Relaxed structures: SrCu2In5

In SrCu2In5, every Cu atom was replaced by Pd or Au. Each began in the structure of SrCu2In5, and the atoms and the lattice relaxed within its symmetry.

SrCu2In5 (C2/m), relaxed in PBEsol:
{"group": "C2/m", "cell": {"a": 11.455, "b": 7.769, "c": 4.346, "beta": 112.06}, "sites": [["Cu", "4i", 0.2453, 0.5, 0.2448], ["In", "2b", 0, 0.5, 0], ["In", "8j", 0.1532, 0.3044, 0.6533], ["Sr", "2a", 0, 0, 0]]}

SrCu2In5 (C2/m), relaxed in HSE06:
{"group": "C2/m", "cell": {"a": 11.564, "b": 7.882, "c": 4.401, "beta": 111.78}, "sites": [["Cu", "4i", 0.2467, 0.5, 0.2495], ["In", "2b", 0, 0.5, 0], ["In", "8j", 0.1529, 0.3049, 0.6549], ["Sr", "2a", 0, 0, 0]]}

SrCu2In5 (C2/m), relaxed in HSE03:
{"group": "C2/m", "cell": {"a": 11.587, "b": 7.888, "c": 4.411, "beta": 111.76}, "sites": [["Cu", "4i", 0.2465, 0.5, 0.2494], ["In", "2b", 0, 0.5, 0], ["In", "8j", 0.1528, 0.3047, 0.655], ["Sr", "2a", 0, 0, 0]]}

SrPd2In5 (Immm), relaxed in PBEsol:
{"group": "Immm", "cell": {"a": 4.294, "b": 8.014, "c": 10.708}, "sites": [["In", "2d", 0, 0.5, 0], ["In", "8l", 0, 0.195, 0.3484], ["Pd", "4j", 0, 0.5, 0.245], ["Sr", "2a", 0, 0, 0]]}

SrPd2In5 (started in Immm), relaxed in HSE03:
{"group": "C2/m", "cell": {"a": 11.671, "b": 8.109, "c": 4.331, "beta": 111.74}, "sites": [["In", "2b", 0, 0.5, 0], ["In", "8j", 0.1524, 0.3046, 0.6527], ["Pd", "4i", 0.2439, 0.5, 0.2446], ["Sr", "2a", 0, 0, 0]]}

SrAu2In5 (C2/m), relaxed in r2SCAN (doubtful: the cells may differ in a second way, such as a distortion that only some of them made, so their differences needn't come from the stated change):
{"group": "C2/m", "cell": {"a": 11.621, "b": 8.244, "c": 4.461, "beta": 111.51}, "sites": [["Au", "4i", 0.2389, 0, 0.7212], ["In", "2b", 0, 0.5, 0], ["In", "8j", 0.1478, 0.3096, 0.6558], ["Sr", "2a", 0, 0, 0]]}

SrAu2In5 (C2/m), relaxed in HSE06 (doubtful: the result may have an error that comes from the set-up or the analysis):
{"group": "C2/m", "cell": {"a": 11.631, "b": 8.291, "c": 4.45, "beta": 111.76}, "sites": [["Au", "4i", 0.2399, 0, 0.7354], ["In", "2b", 0, 0.5, 0], ["In", "8j", 0.1482, 0.3085, 0.6514], ["Sr", "2a", 0, 0, 0]]}

SrAu2In5 (C2/m), relaxed in HSE03 (doubtful: the result may have an error that comes from the set-up or the analysis):
{"group": "C2/m", "cell": {"a": 11.637, "b": 8.309, "c": 4.461, "beta": 111.65}, "sites": [["Au", "4i", 0.2395, 0, 0.7329], ["In", "2b", 0, 0.5, 0], ["In", "8j", 0.1482, 0.3085, 0.6524], ["Sr", "2a", 0, 0, 0]]}

SrPd2In5 (C2/m), held on the lattice of SrCu2In5, relaxed in PBEsol:
{"group": "C2/m", "cell": {"a": 11.455, "b": 7.769, "c": 4.346, "beta": 112.06}, "sites": [["In", "2b", 0, 0.5, 0], ["In", "8j", 0.1498, 0.3055, 0.6496], ["Pd", "4i", 0.2439, 0.5, 0.2431], ["Sr", "2a", 0, 0, 0]]}

SrPd2In5 (C2/m), held on the lattice of SrCu2In5, relaxed in r2SCAN:
{"group": "C2/m", "cell": {"a": 11.574, "b": 7.797, "c": 4.392, "beta": 112.11}, "sites": [["In", "2b", 0, 0.5, 0], ["In", "8j", 0.1503, 0.3053, 0.65], ["Pd", "4i", 0.2424, 0.5, 0.2415], ["Sr", "2a", 0, 0, 0]]}

SrPd2In5 (C2/m), held on the lattice of SrCu2In5, relaxed in HSE03:
{"group": "C2/m", "cell": {"a": 11.584, "b": 7.888, "c": 4.411, "beta": 111.74}, "sites": [["In", "2b", 0, 0.5, 0], ["In", "8j", 0.1512, 0.3055, 0.6509], ["Pd", "4i", 0.2426, 0.5, 0.2405], ["Sr", "2a", 0, 0, 0]]}
